Relaxed structures: Ag2GeSiTe4

In Ag2GeSiTe4, one Ge atom in 4 was replaced by Ga, In or Au. All runs used one cell of 32 atoms, in which the atoms and the lattice relaxed.

Ag2GeSiTe4 (Fmm2), relaxed in r2SCAN+D3(BJ):
{"group": "Fmm2", "cell": {"a": 8.207, "b": 9.852, "c": 11.917}, "sites": [["Ag", "8b", 0.25, 0.25, 0.0025], ["Ge", "4a", 0, 0, 0.7697], ["Si", "4a", 0, 0, 0.2416], ["Te", "8c", 0, 0.2194, 0.3449], ["Te", "8d", 0.2486, 0, 0.1102]]}

Ga substituting for Ge in Ag2GeSiTe4 (Fmm2), 1 in 4, relaxed in r2SCAN:
{"group": "Imm2", "cell": {"a": 9.768, "b": 16.653, "c": 12.082}, "sites": [["Ag", "8e", 0.2454, 0.3747, 0.4982], ["Ag", "8e", 0.2466, 0.1245, 0.5003], ["Ga", "2a", 0, 0, 0.7498], ["Ge", "2b", 0, 0.5, 0.7361], ["Ge", "4d", 0, 0.2497, 0.2277], ["Si", "2a", 0, 0, 0.2551], ["Si", "2b", 0, 0.5, 0.2485], ["Si", "4d", 0, 0.2513, 0.7621], ["Te", "4c", 0.2217, 0, 0.1518], ["Te", "4c", 0.2392, 0.5, 0.155], ["Te", "4d", 0, 0.1242, 0.3837], ["Te", "4d", 0, 0.1311, 0.8944], ["Te", "4d", 0, 0.375, 0.8919], ["Te", "4d", 0, 0.3771, 0.3814], ["Te", "8e", 0.2172, 0.2507, 0.6538]]}

Ga substituting for Ge in Ag2GeSiTe4 (Fmm2), 1 in 4, relaxed in PBEsol:
{"group": "Imm2", "cell": {"a": 9.706, "b": 16.581, "c": 11.735}, "sites": [["Ag", "8e", 0.2427, 0.3748, 0.4981], ["Ag", "8e", 0.2447, 0.1245, 0.5003], ["Ga", "2a", 0, 0, 0.7525], ["Ge", "2b", 0, 0.5, 0.7375], ["Ge", "4d", 0, 0.2502, 0.2221], ["Si", "2a", 0, 0, 0.2531], ["Si", "2b", 0, 0.5, 0.2424], ["Si", "4d", 0, 0.2512, 0.7642], ["Te", "4c", 0.2269, 0, 0.1504], ["Te", "4c", 0.2453, 0.5, 0.1538], ["Te", "4d", 0, 0.1254, 0.3834], ["Te", "4d", 0, 0.131, 0.9006], ["Te", "4d", 0, 0.3751, 0.8974], ["Te", "4d", 0, 0.3768, 0.3802], ["Te", "8e", 0.2191, 0.2506, 0.6527]]}

Ga substituting for Ge in Ag2GeSiTe4 (Fmm2), 1 in 4, relaxed in r2SCAN+D3(BJ):
{"group": "Imm2", "cell": {"a": 9.79, "b": 16.45, "c": 11.907}, "sites": [["Ag", "8e", 0.2429, 0.3753, 0.4963], ["Ag", "8e", 0.2455, 0.1244, 0.4993], ["Ga", "2a", 0, 0, 0.7515], ["Ge", "2b", 0, 0.5, 0.7352], ["Ge", "4d", 0, 0.2496, 0.2225], ["Si", "2a", 0, 0, 0.2551], ["Si", "2b", 0, 0.5, 0.2432], ["Si", "4d", 0, 0.2512, 0.7645], ["Te", "4c", 0.2221, 0, 0.1531], ["Te", "4c", 0.2444, 0.5, 0.1565], ["Te", "4d", 0, 0.1256, 0.3837], ["Te", "4d", 0, 0.1304, 0.8987], ["Te", "4d", 0, 0.3757, 0.8955], ["Te", "4d", 0, 0.3767, 0.3793], ["Te", "8e", 0.2158, 0.2511, 0.6549]]}

In substituting for Ge in Ag2GeSiTe4 (Fmm2), 1 in 4, relaxed in r2SCAN:
{"group": "Imm2", "cell": {"a": 9.815, "b": 16.802, "c": 12.071}, "sites": [["Ag", "8e", 0.2435, 0.3729, 0.5021], ["Ag", "8e", 0.2483, 0.1262, 0.4966], ["Ge", "2b", 0, 0.5, 0.7297], ["Ge", "4d", 0, 0.2501, 0.229], ["In", "2a", 0, 0, 0.7505], ["Si", "2a", 0, 0, 0.2543], ["Si", "2b", 0, 0.5, 0.2533], ["Si", "4d", 0, 0.2524, 0.7623], ["Te", "4c", 0.2205, 0, 0.1505], ["Te", "4c", 0.2254, 0.5, 0.1484], ["Te", "4d", 0, 0.1233, 0.3835], ["Te", "4d", 0, 0.1385, 0.9021], ["Te", "4d", 0, 0.377, 0.8867], ["Te", "4d", 0, 0.3772, 0.3838], ["Te", "8e", 0.2172, 0.2486, 0.6547]]}

In substituting for Ge in Ag2GeSiTe4 (Fmm2), 1 in 4, relaxed in PBEsol:
{"group": "Imm2", "cell": {"a": 9.74, "b": 16.795, "c": 11.7}, "sites": [["Ag", "8e", 0.2408, 0.3731, 0.503], ["Ag", "8e", 0.2477, 0.1259, 0.4965], ["Ge", "2b", 0, 0.5, 0.7279], ["Ge", "4d", 0, 0.2497, 0.2235], ["In", "2a", 0, 0, 0.757], ["Si", "2a", 0, 0, 0.2534], ["Si", "2b", 0, 0.5, 0.2501], ["Si", "4d", 0, 0.2521, 0.7635], ["Te", "4c", 0.2248, 0, 0.1486], ["Te", "4c", 0.2305, 0.5, 0.1463], ["Te", "4d", 0, 0.1241, 0.3839], ["Te", "4d", 0, 0.1394, 0.9093], ["Te", "4d", 0, 0.3764, 0.3831], ["Te", "4d", 0, 0.3773, 0.8897], ["Te", "8e", 0.2195, 0.2481, 0.653]]}

In substituting for Ge in Ag2GeSiTe4 (Fmm2), 1 in 4, relaxed in r2SCAN+D3(BJ):
{"group": "Imm2", "cell": {"a": 9.811, "b": 16.673, "c": 11.894}, "sites": [["Ag", "8e", 0.242, 0.3731, 0.5008], ["Ag", "8e", 0.248, 0.1263, 0.4956], ["Ge", "2b", 0, 0.5, 0.7279], ["Ge", "4d", 0, 0.2497, 0.2253], ["In", "2a", 0, 0, 0.7519], ["Si", "2a", 0, 0, 0.2548], ["Si", "2b", 0, 0.5, 0.2515], ["Si", "4d", 0, 0.2523, 0.7638], ["Te", "4c", 0.2205, 0, 0.1508], ["Te", "4c", 0.2278, 0.5, 0.149], ["Te", "4d", 0, 0.1241, 0.3842], ["Te", "4d", 0, 0.1382, 0.9054], ["Te", "4d", 0, 0.3766, 0.3831], ["Te", "4d", 0, 0.3776, 0.8887], ["Te", "8e", 0.2166, 0.2487, 0.6553]]}

Au substituting for Ge in Ag2GeSiTe4 (Fmm2), 1 in 4, relaxed in r2SCAN:
{"group": "Imm2", "cell": {"a": 9.543, "b": 16.923, "c": 12.245}, "sites": [["Ag", "8e", 0.2446, 0.3711, 0.5006], ["Ag", "8e", 0.2484, 0.3821, 0.0011], ["Au", "2a", 0, 0, 0.7924], ["Ge", "2b", 0, 0.5, 0.7302], ["Ge", "4d", 0, 0.2503, 0.2353], ["Si", "2a", 0, 0, 0.2546], ["Si", "2b", 0, 0.5, 0.247], ["Si", "4d", 0, 0.2521, 0.761], ["Te", "4c", 0.2201, 0, 0.1431], ["Te", "4c", 0.2375, 0.5, 0.1575], ["Te", "4d", 0, 0.1213, 0.383], ["Te", "4d", 0, 0.1394, 0.8955], ["Te", "4d", 0, 0.3777, 0.8812], ["Te", "4d", 0, 0.3797, 0.3804], ["Te", "8e", 0.218, 0.2474, 0.6472]]}

Au substituting for Ge in Ag2GeSiTe4 (Fmm2), 1 in 4, relaxed in PBEsol:
{"group": "Imm2", "cell": {"a": 9.433, "b": 16.913, "c": 11.956}, "sites": [["Ag", "8e", 0.2457, 0.3713, 0.5023], ["Ag", "8e", 0.2486, 0.381, 0.0016], ["Au", "2a", 0, 0, 0.7804], ["Ge", "2b", 0, 0.5, 0.7306], ["Ge", "4d", 0, 0.2505, 0.2355], ["Si", "2a", 0, 0, 0.2547], ["Si", "2b", 0, 0.5, 0.2476], ["Si", "4d", 0, 0.2513, 0.7617], ["Te", "4c", 0.2235, 0, 0.1412], ["Te", "4c", 0.2423, 0.5, 0.1553], ["Te", "4d", 0, 0.1214, 0.3852], ["Te", "4d", 0, 0.1363, 0.8957], ["Te", "4d", 0, 0.3771, 0.8841], ["Te", "4d", 0, 0.3798, 0.3833], ["Te", "8e", 0.2211, 0.247, 0.6452]]}

Au substituting for Ge in Ag2GeSiTe4 (Fmm2), 1 in 4, relaxed in r2SCAN+D3(BJ):
{"group": "Imm2", "cell": {"a": 9.513, "b": 16.83, "c": 12.102}, "sites": [["Ag", "8e", 0.2439, 0.3712, 0.5001], ["Ag", "8e", 0.2486, 0.3825, 0.0005], ["Au", "2a", 0, 0, 0.7916], ["Ge", "2b", 0, 0.5, 0.7283], ["Ge", "4d", 0, 0.2504, 0.2334], ["Si", "2a", 0, 0, 0.2552], ["Si", "2b", 0, 0.5, 0.2463], ["Si", "4d", 0, 0.2524, 0.7622], ["Te", "4c", 0.2195, 0, 0.1426], ["Te", "4c", 0.2393, 0.5, 0.1586], ["Te", "4d", 0, 0.1219, 0.3837], ["Te", "4d", 0, 0.1395, 0.8974], ["Te", "4d", 0, 0.3784, 0.8824], ["Te", "4d", 0, 0.3796, 0.3807], ["Te", "8e", 0.2173, 0.2472, 0.647]]}
